Relaxed structures: SnGeO4

One point defect at a time was put into SnGeO4: Sn-on-Ge antisite; Ge-on-Sn antisite; Li interstitial. The perfect cell has 24 atoms. Its lattice was held, and the atoms relaxed.

A neutral Li interstitial in SnGeO4 (Cmmm), 24-atom cell, relaxed in PBEsol:
{"group": "C2", "cell": {"a": 9.199, "b": 12.224, "c": 6.45, "beta": 134.52}, "sites": [["Ge", "4c", 0.2475, 0.4997, 0], ["Ge", "4c", 0.2482, 0.2454, 0.0003], ["Li", "2a", 0, 0.3707, 0], ["O", "4c", 0.0592, 0.3726, 0.786], ["O", "4c", 0.0653, 0.624, 0.799], ["O", "4c", 0.0658, 0.1212, 0.7994], ["O", "4c", 0.0747, 0.8726, 0.8167], ["O", "4c", 0.2247, 0.2534, 0.2703], ["O", "4c", 0.2249, 0.4918, 0.2707], ["O", "4c", 0.2323, 0.7434, 0.2683], ["O", "4c", 0.2323, 0.0019, 0.2681], ["Sn", "4c", 0.2316, 0.8727, 0.4561], ["Sn", "4c", 0.2497, 0.1226, 0.4997]]}
